Crystal record: CsY2F7 (Cmmm)

The starting structure is a calculated one, made by putting other elements into a structure from the Materials Project or the Crystallography Open Database and relaxing it with the learned potential PET-OMat.

How was it computed?
We optimised the atoms and lattice with plane-wave HSE06 in VASP, keeping the symmetry. For comparison we relaxed it with r2SCAN (VASP) and the machine-learned potential SevenNet-l3i5.

Computing times, on virtual CPUs of a shared Intel Xeon server
Method | k-points | One run
HSE06 (VASP) | 3×3×4 | not given
r2SCAN (VASP) | 4×4×6 | not given
TPSS (Quantum ESPRESSO) | 4×4×6 | 3.4 min on 8 CPUs
TPSSh (VASP) | 3×3×3 | not given
SevenNet-l3i5 | n/a | under 1 s on 1 CPU
One run is the wall time to compute the 10-atom cell from scratch, at fixed geometry with those k-points, plus any analysis of its bands, orbitals and charges, which differs between methods. Semilocal runs correct the energies, forces and stresses of HSE06 (VASP) for a coarse k-mesh, and a single run's time leaves them out.

The HSE06 k-mesh is coarse, which can put its gap about 0.05 eV off.

Where are the atoms?
data_CsY2F7
_symmetry_space_group_name_H-M 'Cmmm'
_symmetry_Int_Tables_number 65
_cell_length_a 7.015
_cell_length_b 11.599
_cell_length_c 4.389
_cell_angle_alpha 90
_cell_angle_beta 90
_cell_angle_gamma 90
loop_
_atom_site_label
_atom_site_fract_x
_atom_site_fract_y
_atom_site_fract_z
F1 0 0.5 0.5
F2 0 0.3018 0
F3 0.1888 0.1499 0.5
Y1 0 0.3091 0.5
Cs1 0 0 0

What is known of its stability?
At 0 K, SevenNet-l3i5 finds no imaginary vibration in a supercell of 80 atoms.

What does the calculation predict?
Property | Method and value
Band gap (eV) | HSE06 gives 8.82, r2SCAN gives 7.52
Formation energy (eV/atom) | HSE06 gives −4.105, r2SCAN gives −4.227, SevenNet-l3i5 gives −3.938
Volume per atom (Å³) | HSE06 gives 17.85, r2SCAN gives 17.70, SevenNet-l3i5 gives 18.44
Bulk modulus (GPa) | SevenNet-l3i5 gives 59
Harmonic-mean electron mass (m_e) | r2SCAN gives 0.565

In HSE06 the gap is indirect; the conduction edge is mainly Y s and F s. AK13 in the program VASP disagrees on the harmonic-mean electron mass, giving 2.541 m_e.